Relaxed structures: Si2C

Films of Si2C with (100) faces were cut to different thicknesses. Each has the bulk's composition, and bare surfaces. The in-plane lattice was held at the bulk's, and all atoms relaxed.

The (100) surface of Si2C (Imm2), 6.5 Å film, relaxed in PBE (GPAW):
24
Lattice="10.142 0 0 0 4.8071 0 0 0 17.8471" pbc="T T F"
Si 0 3.526 5.973
C 3.387 3.747 6.641
C 6.755 3.747 6.641
Si 5.071 4.426 6.638
Si 1.855 4.691 6.839
Si 8.287 4.691 6.839
Si 0 2.174 7.991
C 1.725 1.285 8.084
Si 5.071 1.32 8.083
C 8.417 1.285 8.084
Si 3.161 2.581 8.074
Si 6.981 2.581 8.074
Si 1.91 0.177 9.773
Si 8.232 0.177 9.773
Si 0 3.724 9.764
C 3.346 3.688 9.763
C 6.796 3.688 9.763
Si 5.071 4.577 9.856
Si 3.216 2.288 11.008
Si 6.926 2.288 11.008
C 1.684 1.343 11.207
C 8.458 1.343 11.207
Si 0 2.022 11.209
Si 5.071 1.122 11.875

The (100) surface of Si2C (Imm2), 8.1 Å film, relaxed in PBE (GPAW):
30
Lattice="10.142 0 0 0 4.8071 0 0 0 19.4626" pbc="T T F"
Si 0 3.55 5.847
C 3.378 3.725 6.632
C 6.764 3.725 6.632
Si 5.071 4.376 6.666
Si 1.845 4.672 6.808
Si 8.297 4.672 6.808
Si 0 2.225 7.898
C 1.704 1.278 8.084
Si 5.071 1.331 8.058
C 8.438 1.278 8.084
Si 3.14 2.577 8.1
Si 7.002 2.577 8.1
Si 1.858 0.196 9.731
Si 8.284 0.196 9.731
Si 0 3.611 9.731
C 3.283 3.649 9.731
C 6.859 3.649 9.731
Si 5.071 4.459 9.731
C 1.704 1.278 11.378
Si 5.071 1.331 11.405
C 8.438 1.278 11.378
Si 3.14 2.577 11.363
Si 7.002 2.577 11.363
Si 0 2.225 11.564
Si 1.845 4.672 12.655
Si 8.297 4.672 12.655
C 3.378 3.725 12.831
C 6.764 3.725 12.831
Si 5.071 4.376 12.797
Si 0 3.55 13.616
